Relaxed structures: CrTiCN

Biaxial strain was applied to CrTiCN in the (0001) plane. Positive strain is tensile. The atoms and the rest of the lattice relaxed, so that the only stress is the imposed one.

CrTiCN (R3m), -3% biaxial strain in the (0001) plane, spin-polarized, relaxed in PBEsol (VASP):
{"group": "R3m", "cell": {"a": 2.871, "c": 14.436}, "sites": [["C", "3a", 0, 0, 0.0049], ["Cr", "3a", 0, 0, 0.7452], ["N", "3a", 0, 0, 0.4992], ["Ti", "3a", 0, 0, 0.2507]]}

CrTiCN (R3m), -3% biaxial strain in the (0001) plane, other dimensions held, spin-polarized, relaxed in PBEsol (VASP):
{"group": "R3m", "cell": {"a": 2.871, "c": 14.174}, "sites": [["C", "3a", 0, 0, 0.0048], ["Cr", "3a", 0, 0, 0.7457], ["N", "3a", 0, 0, 0.4988], ["Ti", "3a", 0, 0, 0.2506]]}
